Relaxed structures: Sc2TiGeO7

In Sc2TiGeO7, every Ti atom was replaced by Zr or Hf. Each began in the structure of Sc2TiGeO7, and the atoms and the lattice relaxed within its symmetry.

Sc2HfGeO7 (Cmc21), held on the lattice of Sc2TiGeO7, relaxed in PBE (VASP):
{"group": "Cmc2_1", "cell": {"a": 3.63, "b": 25.429, "c": 5.361}, "sites": [["Ge", "4a", 0, 0.1649, 0.2744], ["Hf", "4a", 0, 0.0539, 0.7714], ["O", "4a", 0, 0.026, 0.1368], ["O", "4a", 0, 0.1027, 0.4535], ["O", "4a", 0, 0.1189, 0.9806], ["O", "4a", 0, 0.2085, 0.5537], ["O", "4a", 0, 0.2216, 0.0524], ["O", "4a", 0, 0.3411, 0.7398], ["O", "4a", 0, 0.4549, 0.1324], ["Sc", "4a", 0, 0.2798, 0.3289], ["Sc", "4a", 0, 0.4244, 0.7718]]}
